Relaxed structures: KBaTiNbO6

In KBaTiNbO6, every Ti atom was replaced by Zr, Sn or Hf. Each began in the structure of KBaTiNbO6, and the atoms and the lattice relaxed within its symmetry.

KBaHfNbO6 (F-43m), relaxed in PBEsol (VASP):
{"group": "F-43m", "cell": {"a": 8.143}, "sites": [["Ba", "4b", 0, 0, 0.5], ["Hf", "4c", 0.25, 0.25, 0.25], ["K", "4a", 0, 0, 0], ["Nb", "4d", 0.25, 0.25, 0.75], ["O", "24g", 0.0051, 0.25, 0.75]]}

KBaZrNbO6 (F-43m), held on the lattice of KBaTiNbO6, relaxed in r2SCAN (VASP):
{"group": "F-43m", "cell": {"a": 7.995}, "sites": [["Ba", "4b", 0, 0, 0.5], ["K", "4a", 0, 0, 0], ["Nb", "4d", 0.25, 0.25, 0.75], ["O", "24g", 0.0058, 0.25, 0.75], ["Zr", "4c", 0.25, 0.25, 0.25]]}

KBaZrNbO6 (F-43m), held on the lattice of KBaTiNbO6, relaxed in PBEsol (VASP):
{"group": "F-43m", "cell": {"a": 7.958}, "sites": [["Ba", "4b", 0, 0, 0.5], ["K", "4a", 0, 0, 0], ["Nb", "4d", 0.25, 0.25, 0.75], ["O", "24g", 0.0057, 0.25, 0.75], ["Zr", "4c", 0.25, 0.25, 0.25]]}
